Relaxed structures: ZrNiAuAl

In ZrNiAuAl, every Au atom was replaced by Cu, Zn or Ag. Each began in the structure of ZrNiAuAl, and the atoms and the lattice relaxed within its symmetry.

ZrNiAuAl (P-3m1), relaxed in LDA (VASP):
{"group": "P-3m1", "cell": {"a": 4.219, "c": 8.247}, "sites": [["Al", "1a", 0, 0, 0], ["Al", "1b", 0, 0, 0.5], ["Au", "2d", "1/3", "2/3", 0.5984], ["Ni", "2d", "1/3", "2/3", 0.9231], ["Zr", "2d", "1/3", "2/3", 0.2262]]}

ZrNiAuAl (P-3m1), relaxed in BEEF-vdW (VASP):
{"group": "P-3m1", "cell": {"a": 4.308, "c": 8.468}, "sites": [["Al", "1a", 0, 0, 0], ["Al", "1b", 0, 0, 0.5], ["Au", "2d", "1/3", "2/3", 0.6003], ["Ni", "2d", "1/3", "2/3", 0.9237], ["Zr", "2d", "1/3", "2/3", 0.2259]]}

ZrNiAuAl (P-3m1), relaxed in HSE06 (our DFT code):
{"group": "P-3m1", "cell": {"a": 4.264, "c": 8.348}, "sites": [["Al", "1a", 0, 0, 0], ["Al", "1b", 0, 0, 0.5], ["Au", "2d", "1/3", "2/3", 0.5972], ["Ni", "2d", "1/3", "2/3", 0.924], ["Zr", "2d", "1/3", "2/3", 0.2254]]}

ZrNiAuAl (P-3m1), relaxed in HSE12s+SOC (our DFT code):
{"group": "P-3m1", "cell": {"a": 4.256, "c": 8.329}, "sites": [["Al", "1a", 0, 0, 0], ["Al", "1b", 0, 0, 0.5], ["Au", "2d", "1/3", "2/3", 0.5969], ["Ni", "2d", "1/3", "2/3", 0.9245], ["Zr", "2d", "1/3", "2/3", 0.2258]]}

ZrNiCuAl (P-3m1), relaxed in LDA (VASP):
{"group": "P-3m1", "cell": {"a": 4.099, "c": 7.858}, "sites": [["Al", "1a", 0, 0, 0], ["Al", "1b", 0, 0, 0.5], ["Cu", "2d", "1/3", "2/3", 0.5867], ["Ni", "2d", "1/3", "2/3", 0.9155], ["Zr", "2d", "1/3", "2/3", 0.2407]]}

ZrNiCuAl (P-3m1), relaxed in BEEF-vdW (VASP):
{"group": "P-3m1", "cell": {"a": 4.191, "c": 8.069}, "sites": [["Al", "1a", 0, 0, 0], ["Al", "1b", 0, 0, 0.5], ["Cu", "2d", "1/3", "2/3", 0.5876], ["Ni", "2d", "1/3", "2/3", 0.9162], ["Zr", "2d", "1/3", "2/3", 0.2405]]}

ZrNiCuAl (P-3m1), relaxed in HSE12s+SOC (our DFT code):
{"group": "P-3m1", "cell": {"a": 4.15, "c": 8.006}, "sites": [["Al", "1a", 0, 0, 0], ["Al", "1b", 0, 0, 0.5], ["Cu", "2d", "1/3", "2/3", 0.5861], ["Ni", "2d", "1/3", "2/3", 0.9182], ["Zr", "2d", "1/3", "2/3", 0.2371]]}

ZrNiZnAl (P-3m1), relaxed in PBEsol (our DFT code):
{"group": "P-3m1", "cell": {"a": 4.204, "c": 7.995}, "sites": [["Al", "1a", 0, 0, 0], ["Al", "1b", 0, 0, 0.5], ["Ni", "2d", "1/3", "2/3", 0.9179], ["Zn", "2d", "1/3", "2/3", 0.6011], ["Zr", "2d", "1/3", "2/3", 0.2352]]}

ZrNiZnAl (P-3m1), relaxed in LDA (VASP):
{"group": "P-3m1", "cell": {"a": 4.169, "c": 7.929}, "sites": [["Al", "1a", 0, 0, 0], ["Al", "1b", 0, 0, 0.5], ["Ni", "2d", "1/3", "2/3", 0.918], ["Zn", "2d", "1/3", "2/3", 0.6014], ["Zr", "2d", "1/3", "2/3", 0.2355]]}

ZrNiZnAl (P-3m1), relaxed in BEEF-vdW (VASP):
{"group": "P-3m1", "cell": {"a": 4.263, "c": 8.151}, "sites": [["Al", "1a", 0, 0, 0], ["Al", "1b", 0, 0, 0.5], ["Ni", "2d", "1/3", "2/3", 0.9177], ["Zn", "2d", "1/3", "2/3", 0.6013], ["Zr", "2d", "1/3", "2/3", 0.2342]]}

ZrNiZnAl (P-3m1), relaxed in r2SCAN+rVV10 (our DFT code):
{"group": "P-3m1", "cell": {"a": 4.205, "c": 8.052}, "sites": [["Al", "1a", 0, 0, 0], ["Al", "1b", 0, 0, 0.5], ["Ni", "2d", "1/3", "2/3", 0.9178], ["Zn", "2d", "1/3", "2/3", 0.6002], ["Zr", "2d", "1/3", "2/3", 0.2345]]}

ZrNiZnAl (P-3m1), relaxed in HSE06 (our DFT code):
{"group": "P-3m1", "cell": {"a": 4.231, "c": 8.075}, "sites": [["Al", "1a", 0, 0, 0], ["Al", "1b", 0, 0, 0.5], ["Ni", "2d", "1/3", "2/3", 0.9193], ["Zn", "2d", "1/3", "2/3", 0.6012], ["Zr", "2d", "1/3", "2/3", 0.2316]]}

ZrNiZnAl (P-3m1), relaxed in HSE12s+SOC (our DFT code):
{"group": "P-3m1", "cell": {"a": 4.234, "c": 8.069}, "sites": [["Al", "1a", 0, 0, 0], ["Al", "1b", 0, 0, 0.5], ["Ni", "2d", "1/3", "2/3", 0.919], ["Zn", "2d", "1/3", "2/3", 0.6007], ["Zr", "2d", "1/3", "2/3", 0.2302]]}

ZrNiAgAl (P-3m1), relaxed in PBEsol (our DFT code) (doubtful: two programs disagree under PBEsol):
{"group": "P-3m1", "cell": {"a": 4.258, "c": 8.253}, "sites": [["Ag", "2d", "1/3", "2/3", 0.5938], ["Al", "1a", 0, 0, 0], ["Al", "1b", 0, 0, 0.5], ["Ni", "2d", "1/3", "2/3", 0.9207], ["Zr", "2d", "1/3", "2/3", 0.2245]]}

ZrNiAgAl (P-3m1), relaxed in LDA (VASP):
{"group": "P-3m1", "cell": {"a": 4.224, "c": 8.18}, "sites": [["Ag", "2d", "1/3", "2/3", 0.5938], ["Al", "1a", 0, 0, 0], ["Al", "1b", 0, 0, 0.5], ["Ni", "2d", "1/3", "2/3", 0.9204], ["Zr", "2d", "1/3", "2/3", 0.2245]]}

ZrNiAgAl (P-3m1), relaxed in BEEF-vdW (VASP):
{"group": "P-3m1", "cell": {"a": 4.326, "c": 8.412}, "sites": [["Ag", "2d", "1/3", "2/3", 0.595], ["Al", "1a", 0, 0, 0], ["Al", "1b", 0, 0, 0.5], ["Ni", "2d", "1/3", "2/3", 0.9208], ["Zr", "2d", "1/3", "2/3", 0.2232]]}

ZrNiAgAl (P-3m1), relaxed in r2SCAN+rVV10 (our DFT code):
{"group": "P-3m1", "cell": {"a": 4.263, "c": 8.314}, "sites": [["Ag", "2d", "1/3", "2/3", 0.5938], ["Al", "1a", 0, 0, 0], ["Al", "1b", 0, 0, 0.5], ["Ni", "2d", "1/3", "2/3", 0.9213], ["Zr", "2d", "1/3", "2/3", 0.224]]}

ZrNiAgAl (P-3m1), relaxed in HSE06 (our DFT code):
{"group": "P-3m1", "cell": {"a": 4.279, "c": 8.324}, "sites": [["Ag", "2d", "1/3", "2/3", 0.5932], ["Al", "1a", 0, 0, 0], ["Al", "1b", 0, 0, 0.5], ["Ni", "2d", "1/3", "2/3", 0.9219], ["Zr", "2d", "1/3", "2/3", 0.2226]]}

ZrNiAgAl (P-3m1), relaxed in HSE12s+SOC (our DFT code):
{"group": "P-3m1", "cell": {"a": 4.278, "c": 8.315}, "sites": [["Ag", "2d", "1/3", "2/3", 0.5935], ["Al", "1a", 0, 0, 0], ["Al", "1b", 0, 0, 0.5], ["Ni", "2d", "1/3", "2/3", 0.9225], ["Zr", "2d", "1/3", "2/3", 0.2218]]}

ZrNiZnAl (P-3m1), held on the lattice of ZrNiAuAl, relaxed in r2SCAN (our DFT code):
{"group": "P-3m1", "cell": {"a": 4.262, "c": 8.389}, "sites": [["Al", "1a", 0, 0, 0], ["Al", "1b", 0, 0, 0.5], ["Ni", "2d", "1/3", "2/3", 0.9196], ["Zn", "2d", "1/3", "2/3", 0.602], ["Zr", "2d", "1/3", "2/3", 0.2298]]}

ZrNiZnAl (P-3m1), held on the lattice of ZrNiAuAl, relaxed in PBEsol (our DFT code):
{"group": "P-3m1", "cell": {"a": 4.249, "c": 8.3}, "sites": [["Al", "1a", 0, 0, 0], ["Al", "1b", 0, 0, 0.5], ["Ni", "2d", "1/3", "2/3", 0.9193], ["Zn", "2d", "1/3", "2/3", 0.6032], ["Zr", "2d", "1/3", "2/3", 0.2311]]}

ZrNiZnAl (P-3m1), held on the lattice of ZrNiAuAl, relaxed in LDA (VASP):
{"group": "P-3m1", "cell": {"a": 4.219, "c": 8.247}, "sites": [["Al", "1a", 0, 0, 0], ["Al", "1b", 0, 0, 0.5], ["Ni", "2d", "1/3", "2/3", 0.9194], ["Zn", "2d", "1/3", "2/3", 0.6038], ["Zr", "2d", "1/3", "2/3", 0.2313]]}

ZrNiZnAl (P-3m1), held on the lattice of ZrNiAuAl, relaxed in BEEF-vdW (VASP):
{"group": "P-3m1", "cell": {"a": 4.308, "c": 8.469}, "sites": [["Al", "1a", 0, 0, 0], ["Al", "1b", 0, 0, 0.5], ["Ni", "2d", "1/3", "2/3", 0.919], ["Zn", "2d", "1/3", "2/3", 0.6029], ["Zr", "2d", "1/3", "2/3", 0.2298]]}

ZrNiZnAl (P-3m1), held on the lattice of ZrNiAuAl, relaxed in r2SCAN+rVV10 (our DFT code):
{"group": "P-3m1", "cell": {"a": 4.252, "c": 8.355}, "sites": [["Al", "1a", 0, 0, 0], ["Al", "1b", 0, 0, 0.5], ["Ni", "2d", "1/3", "2/3", 0.9192], ["Zn", "2d", "1/3", "2/3", 0.6017], ["Zr", "2d", "1/3", "2/3", 0.2304]]}

ZrNiZnAl (P-3m1), held on the lattice of ZrNiAuAl, relaxed in HSE06 (our DFT code):
{"group": "P-3m1", "cell": {"a": 4.264, "c": 8.348}, "sites": [["Al", "1a", 0, 0, 0], ["Al", "1b", 0, 0, 0.5], ["Ni", "2d", "1/3", "2/3", 0.921], ["Zn", "2d", "1/3", "2/3", 0.6029], ["Zr", "2d", "1/3", "2/3", 0.228]]}

ZrNiZnAl (P-3m1), held on the lattice of ZrNiAuAl, relaxed in HSE12s+SOC (our DFT code):
{"group": "P-3m1", "cell": {"a": 4.256, "c": 8.329}, "sites": [["Al", "1a", 0, 0, 0], ["Al", "1b", 0, 0, 0.5], ["Ni", "2d", "1/3", "2/3", 0.9207], ["Zn", "2d", "1/3", "2/3", 0.602], ["Zr", "2d", "1/3", "2/3", 0.2269]]}
